Li2CdSnSe2Te2 (C2)

Li2CdSnSe2Te2 was derived from Cu2CdGeSe2Te2 (C2) by replacing Cu by Li, then replacing Ge by Sn.

The geometry is from r2SCAN (our DFT code, 500 eV cutoff) under symmetry constraints. Values from the hybrid HSE06 (VASP) and PBEsol (our DFT code) follow a separate relaxation.

Computing times, on virtual CPUs of a shared Intel Xeon server
Method | k-points | One run
r2SCAN (our DFT code) | 5×5×5 | 3.9 min on 1 CPU
PBEsol (our DFT code) | 5×5×5 | 2.1 min on 1 CPU
TPSS (VASP) | 5×5×5 | not given
DD-RSH-CAM (VASP) | 3×3×3 | not given
HSE06 (VASP) | 3×3×3 | not given
One run is the wall time to compute the 8-atom cell from scratch, at fixed geometry with those k-points, plus any analysis of its bands, orbitals and charges, which differs between methods. One run of DD-RSH-CAM (VASP) leaves out the run for its permittivity. Semilocal runs correct the energies, forces and stresses of HSE06 (VASP) for a coarse k-mesh, and a single run's time leaves them out.

Spin-orbit coupling is left out of the properties listed below, though the crystal holds Te. The HSE06 k-mesh is coarse, which can put its gap about 0.05 eV off.

data_Li2CdSnSe2Te2
_symmetry_space_group_name_H-M 'C2'
_symmetry_Int_Tables_number 5
_cell_length_a 13.768
_cell_length_b 6.165
_cell_length_c 6.138
_cell_angle_alpha 90
_cell_angle_beta 115.63
_cell_angle_gamma 90
loop_
_atom_site_label
_atom_site_fract_x
_atom_site_fract_y
_atom_site_fract_z
Li1 0.2503 0.4987 0.7088
Sn1 0 0.0188 0.5
Se1 0.1241 0.2471 0.3792
Cd1 0 0.4933 0
Te1 0.3631 0.2621 0.1237

Property | Method and value
Band gap (eV) | r2SCAN gives 1.40, HSE06 gives 1.86, PBEsol gives 0.95
Formation energy (eV/atom) | r2SCAN gives −0.798, HSE06 gives −0.788, PBEsol gives −0.632
Volume per atom (Å³) | r2SCAN gives 29.36, HSE06 gives 29.31, PBEsol gives 28.48
Mean static permittivity | r2SCAN gives 9.3
Bulk modulus (GPa) | PBEsol gives 31
Harmonic-mean electron mass (m_e) | r2SCAN gives 0.185, HSE06 gives 0.184, PBEsol gives 0.144

In r2SCAN the gap is direct; the valence edge is mainly Te p and Se p. TM in the program VASP has no result, as its relaxation didn't settle in 14 steps.

At 0 K, r2SCAN finds no imaginary vibration at the zone centre.